Hexagonal Hf3Zr3PdSb2 from first principles

The starting structure is a calculated one from the Open Quantum Materials Database.

We optimised the atoms and lattice with plane-wave r2SCAN in VASP, keeping the symmetry. We then ran the hybrid HSE06 (VASP) and LDA+SOC (GPAW) on the result. For comparison we relaxed it with PBEsol (VASP).

Computing times, on virtual CPUs of a shared Intel Xeon server
Method | k-points | One run
r2SCAN (VASP) | 5×5×9 | not given
r2SCAN (GPAW) | 5×5×9 | 19 min on 8 CPUs
PBEsol (VASP) | 5×5×9 | not given
LDA+SOC (GPAW) | 5×5×9 | 3.9 min on 4 CPUs
SCAN (VASP) | 5×5×9 | not given
OFR2 (VASP) | 5×5×9 | not given
HSE06 (VASP) | 6×6×8 | not given
PBEsol+DMFT (w2dynamics) | 10×6×6 | not given
One run is the wall time to compute the 9-atom cell from scratch, at fixed geometry with those k-points, plus any analysis of its bands, orbitals and charges, which differs between methods. HSE06 (VASP) takes its exact exchange from every second k-point along each axis. DMFT's k-points and times are for primitive cells, which can have fewer atoms, and one run covers its bands and all the iterations of its loop.

HSE06 tends to make a metal's bands too wide and its moments too large, so a GGA is often nearer to measurement. The density of states is a broadened average over interpolated bands, and can be 20% or more from the value at the Fermi level itself.

The crystal is hexagonal (P-62m). Its primitive cell in JSON:
{"lattice_angstrom": [[-3.8932, 6.7432, 0.0], [-3.8932, -6.7432, 0.0], [0.0, 0.0, 3.6864]], "species": ["Zr", "Zr", "Zr", "Pd", "Sb", "Sb", "Hf", "Hf", "Hf"], "fractional": [[0.0, 0.4055, 0.5], [0.4055, 0.0, 0.5], [0.5945, 0.5945, 0.5], [0.0, 0.0, 0.5], [0.6667, 0.3333, 0.0], [0.3333, 0.6667, 0.0], [0.0, 0.752, 0.0], [0.752, 0.0, 0.0], [0.248, 0.248, 0.0]]}

Property | Method and value
Formation energy (eV/atom) | r2SCAN gives −0.669, PBEsol gives −0.645
Volume per atom (Å³) | r2SCAN gives 21.51, PBEsol gives 20.94
Density of states at E_F (states/eV per atom) | r2SCAN gives 0.58, HSE06 gives 0.41, PBEsol gives 0.63, LDA+SOC gives 0.70

It has no band gap in r2SCAN, and the states at the Fermi level are mainly Zr d and Hf d. It has none in HSE06 either. Dynamical mean-field theory (PBEsol+DMFT in w2dynamics; U = 5.1 eV and J = 0.7 eV on Pd d; a static U of 2 eV on Sb p) describes the paramagnet at 600 K. Such results depend on U and J, and some true Mott insulators stay metals. The paramagnet is a Fermi liquid. It has a mass enhancement of 1.0 and no large unscreened d moment.

At 0 K, the machine-learned potential PET-OMAD-S finds no imaginary vibration in a supercell of 18 atoms.